Relaxed structures: BiFeO3

In BiFeO3, every Fe atom was replaced by Al, Sc, Mn or Ru. Each began in the structure of BiFeO3, and the atoms and the lattice relaxed within its symmetry.

BiMnO3 (P4mm), spin-polarized, unstable to distortion according to a learned potential, relaxed in rev-vdW-DF2 (VASP):
{"group": "P4mm", "cell": {"a": 3.689, "c": 4.659}, "sites": [["Bi", "1a", 0, 0, 0.0226], ["Mn", "1b", 0.5, 0.5, 0.4537], ["O", "1b", 0.5, 0.5, 0.8751], ["O", "2c", 0, 0.5, 0.3453]]}

BiScO3 (P4mm), held on the lattice of BiFeO3, relaxed in rev-vdW-DF2 (VASP):
{"group": "P4mm", "cell": {"a": 3.715, "c": 4.749}, "sites": [["Bi", "1a", 0, 0, 0.0347], ["O", "1b", 0.5, 0.5, 0.8862], ["O", "2c", 0, 0.5, 0.3208], ["Sc", "1b", 0.5, 0.5, 0.4795]]}
